Relaxed structures: InAlBP3

A uniaxial stress strained InAlBP3 along [010]. Positive strain is tensile. Indices refer to the conventional cell of the ordered crystal (Cm). The atoms and the rest of the lattice relaxed, so that the only stress is the imposed one.

InAlBP3 (Cm), relaxed in PBEsol (Quantum ESPRESSO):
{"group": "Cm", "cell": {"a": 12.397, "b": 3.656, "c": 5.408, "beta": 115.72}, "sites": [["Al", "2a", 0.006, 0, 0.0053], ["B", "2a", 0.1649, 0.5, 0.6579], ["In", "2a", 0.3288, 0, 0.3229], ["P", "2a", 0.0271, 0.5, 0.2926], ["P", "2a", 0.1565, 0, 0.8458], ["P", "2a", 0.3168, 0.5, 0.6255]]}

InAlBP3 (Cm), relaxed in WC (GPAW):
{"group": "Cm", "cell": {"a": 12.396, "b": 3.658, "c": 5.407, "beta": 115.72}, "sites": [["Al", "2a", 0.0059, 0, 0.0054], ["B", "2a", 0.1649, 0.5, 0.6578], ["In", "2a", 0.3288, 0, 0.3229], ["P", "2a", 0.0269, 0.5, 0.2928], ["P", "2a", 0.1567, 0, 0.8463], ["P", "2a", 0.3168, 0.5, 0.6248]]}

InAlBP3 (Cm), relaxed in PBEsol+D3 (SIESTA):
{"group": "Cm", "cell": {"a": 12.405, "b": 3.654, "c": 5.411, "beta": 115.73}, "sites": [["Al", "2a", 0.006, 0, 0.0049], ["B", "2a", 0.1648, 0.5, 0.6593], ["In", "2a", 0.3288, 0, 0.3224], ["P", "2a", 0.0266, 0.5, 0.2915], ["P", "2a", 0.1565, 0, 0.8466], ["P", "2a", 0.3173, 0.5, 0.6252]]}

InAlBP3 (Cm), -1.2% uniaxial strain along [010], relaxed in PBEsol (Quantum ESPRESSO):
{"group": "Cm", "cell": {"a": 12.41, "b": 3.612, "c": 5.43, "beta": 115.8}, "sites": [["Al", "2a", 0.0058, 0, 0.0042], ["B", "2a", 0.1649, 0.5, 0.6582], ["In", "2a", 0.3288, 0, 0.3215], ["P", "2a", 0.0272, 0.5, 0.2937], ["P", "2a", 0.1564, 0, 0.846], ["P", "2a", 0.3168, 0.5, 0.6263]]}

InAlBP3 (Cm), -1.2% uniaxial strain along [010], relaxed in WC (GPAW):
{"group": "Cm", "cell": {"a": 12.409, "b": 3.614, "c": 5.429, "beta": 115.8}, "sites": [["Al", "2a", 0.0058, 0, 0.0043], ["B", "2a", 0.165, 0.5, 0.6582], ["In", "2a", 0.3288, 0, 0.3215], ["P", "2a", 0.027, 0.5, 0.2939], ["P", "2a", 0.1566, 0, 0.8465], ["P", "2a", 0.3168, 0.5, 0.6256]]}

InAlBP3 (Cm), -1.2% uniaxial strain along [010], relaxed in r2SCAN (VASP):
{"group": "Cm", "cell": {"a": 12.447, "b": 3.636, "c": 5.439, "beta": 115.79}, "sites": [["Al", "2a", 0.0057, 0, 0.0048], ["B", "2a", 0.1649, 0.5, 0.6567], ["In", "2a", 0.3291, 0, 0.3228], ["P", "2a", 0.0268, 0.5, 0.2912], ["P", "2a", 0.1562, 0, 0.8481], ["P", "2a", 0.3174, 0.5, 0.6264]]}

InAlBP3 (Cm), -1.2% uniaxial strain along [010], relaxed in PBEsol+D3 (SIESTA):
{"group": "Cm", "cell": {"a": 12.418, "b": 3.61, "c": 5.433, "beta": 115.81}, "sites": [["Al", "2a", 0.0059, 0, 0.0038], ["B", "2a", 0.1649, 0.5, 0.6595], ["In", "2a", 0.3288, 0, 0.321], ["P", "2a", 0.0267, 0.5, 0.2927], ["P", "2a", 0.1564, 0, 0.8469], ["P", "2a", 0.3172, 0.5, 0.626]]}

InAlBP3 (Cm), +1.2% uniaxial strain along [010], relaxed in PBEsol (Quantum ESPRESSO):
{"group": "Cm", "cell": {"a": 12.383, "b": 3.699, "c": 5.385, "beta": 115.64}, "sites": [["Al", "2a", 0.0061, 0, 0.0065], ["B", "2a", 0.1649, 0.5, 0.6575], ["In", "2a", 0.3288, 0, 0.3243], ["P", "2a", 0.0269, 0.5, 0.2915], ["P", "2a", 0.1565, 0, 0.8455], ["P", "2a", 0.3169, 0.5, 0.6248]]}

InAlBP3 (Cm), +1.2% uniaxial strain along [010], relaxed in WC (GPAW):
{"group": "Cm", "cell": {"a": 12.382, "b": 3.702, "c": 5.384, "beta": 115.64}, "sites": [["Al", "2a", 0.0061, 0, 0.0065], ["B", "2a", 0.1649, 0.5, 0.6574], ["In", "2a", 0.3287, 0, 0.3243], ["P", "2a", 0.0267, 0.5, 0.2917], ["P", "2a", 0.1567, 0, 0.846], ["P", "2a", 0.3168, 0.5, 0.6241]]}

InAlBP3 (Cm), +1.2% uniaxial strain along [010], relaxed in r2SCAN (VASP):
{"group": "Cm", "cell": {"a": 12.422, "b": 3.725, "c": 5.396, "beta": 115.64}, "sites": [["Al", "2a", 0.0059, 0, 0.0069], ["B", "2a", 0.1648, 0.5, 0.6556], ["In", "2a", 0.329, 0, 0.3256], ["P", "2a", 0.0265, 0.5, 0.2891], ["P", "2a", 0.1563, 0, 0.8478], ["P", "2a", 0.3175, 0.5, 0.6249]]}

InAlBP3 (Cm), +1.2% uniaxial strain along [010], relaxed in PBEsol+D3 (SIESTA):
{"group": "Cm", "cell": {"a": 12.392, "b": 3.698, "c": 5.388, "beta": 115.65}, "sites": [["Al", "2a", 0.0062, 0, 0.006], ["B", "2a", 0.1648, 0.5, 0.659], ["In", "2a", 0.3288, 0, 0.3238], ["P", "2a", 0.0264, 0.5, 0.2904], ["P", "2a", 0.1565, 0, 0.8463], ["P", "2a", 0.3173, 0.5, 0.6245]]}

InAlBP3 (Cm), +2.4% uniaxial strain along [010], relaxed in PBEsol (Quantum ESPRESSO):
{"group": "Cm", "cell": {"a": 12.37, "b": 3.743, "c": 5.362, "beta": 115.55}, "sites": [["Al", "2a", 0.0062, 0, 0.0076], ["B", "2a", 0.1648, 0.5, 0.657], ["In", "2a", 0.3287, 0, 0.3257], ["P", "2a", 0.0268, 0.5, 0.2904], ["P", "2a", 0.1566, 0, 0.8452], ["P", "2a", 0.3169, 0.5, 0.6241]]}

InAlBP3 (Cm), +2.4% uniaxial strain along [010], relaxed in WC (GPAW):
{"group": "Cm", "cell": {"a": 12.368, "b": 3.745, "c": 5.36, "beta": 115.55}, "sites": [["Al", "2a", 0.0062, 0, 0.0076], ["B", "2a", 0.1649, 0.5, 0.6569], ["In", "2a", 0.3287, 0, 0.3258], ["P", "2a", 0.0266, 0.5, 0.2906], ["P", "2a", 0.1568, 0, 0.8457], ["P", "2a", 0.3169, 0.5, 0.6234]]}

InAlBP3 (Cm), +2.4% uniaxial strain along [010], relaxed in r2SCAN (VASP):
{"group": "Cm", "cell": {"a": 12.41, "b": 3.769, "c": 5.374, "beta": 115.56}, "sites": [["Al", "2a", 0.006, 0, 0.008], ["B", "2a", 0.1648, 0.5, 0.655], ["In", "2a", 0.329, 0, 0.327], ["P", "2a", 0.0263, 0.5, 0.288], ["P", "2a", 0.1564, 0, 0.8477], ["P", "2a", 0.3175, 0.5, 0.6243]]}

InAlBP3 (Cm), +2.4% uniaxial strain along [010], relaxed in PBEsol+D3 (SIESTA):
{"group": "Cm", "cell": {"a": 12.379, "b": 3.741, "c": 5.364, "beta": 115.56}, "sites": [["Al", "2a", 0.0063, 0, 0.0072], ["B", "2a", 0.1647, 0.5, 0.6587], ["In", "2a", 0.3288, 0, 0.3252], ["P", "2a", 0.0263, 0.5, 0.2892], ["P", "2a", 0.1566, 0, 0.846], ["P", "2a", 0.3174, 0.5, 0.6238]]}

InAlBP3 (Cm), +2.4% uniaxial strain along [010], other dimensions held, relaxed in PBEsol (Quantum ESPRESSO):
{"group": "Cm", "cell": {"a": 12.397, "b": 3.743, "c": 5.408, "beta": 115.72}, "sites": [["Al", "2a", 0.0064, 0, 0.0079], ["B", "2a", 0.1648, 0.5, 0.6565], ["In", "2a", 0.3285, 0, 0.3258], ["P", "2a", 0.0267, 0.5, 0.2906], ["P", "2a", 0.1566, 0, 0.8453], ["P", "2a", 0.317, 0.5, 0.624]]}

InAlBP3 (Cm), +2.4% uniaxial strain along [010], other dimensions held, relaxed in WC (GPAW):
{"group": "Cm", "cell": {"a": 12.396, "b": 3.745, "c": 5.407, "beta": 115.72}, "sites": [["Al", "2a", 0.0064, 0, 0.0079], ["B", "2a", 0.1649, 0.5, 0.6564], ["In", "2a", 0.3285, 0, 0.3258], ["P", "2a", 0.0265, 0.5, 0.2908], ["P", "2a", 0.1568, 0, 0.8457], ["P", "2a", 0.3169, 0.5, 0.6233]]}

InAlBP3 (Cm), +2.4% uniaxial strain along [010], other dimensions held, relaxed in r2SCAN (VASP):
{"group": "Cm", "cell": {"a": 12.434, "b": 3.769, "c": 5.418, "beta": 115.72}, "sites": [["Al", "2a", 0.0062, 0, 0.0082], ["B", "2a", 0.1648, 0.5, 0.6546], ["In", "2a", 0.3289, 0, 0.3271], ["P", "2a", 0.0263, 0.5, 0.2882], ["P", "2a", 0.1564, 0, 0.8477], ["P", "2a", 0.3176, 0.5, 0.6242]]}

InAlBP3 (Cm), +2.4% uniaxial strain along [010], other dimensions held, relaxed in PBEsol+D3 (SIESTA):
{"group": "Cm", "cell": {"a": 12.405, "b": 3.741, "c": 5.41, "beta": 115.73}, "sites": [["Al", "2a", 0.0065, 0, 0.0075], ["B", "2a", 0.1647, 0.5, 0.6582], ["In", "2a", 0.3286, 0, 0.3252], ["P", "2a", 0.0262, 0.5, 0.2894], ["P", "2a", 0.1566, 0, 0.846], ["P", "2a", 0.3174, 0.5, 0.6237]]}
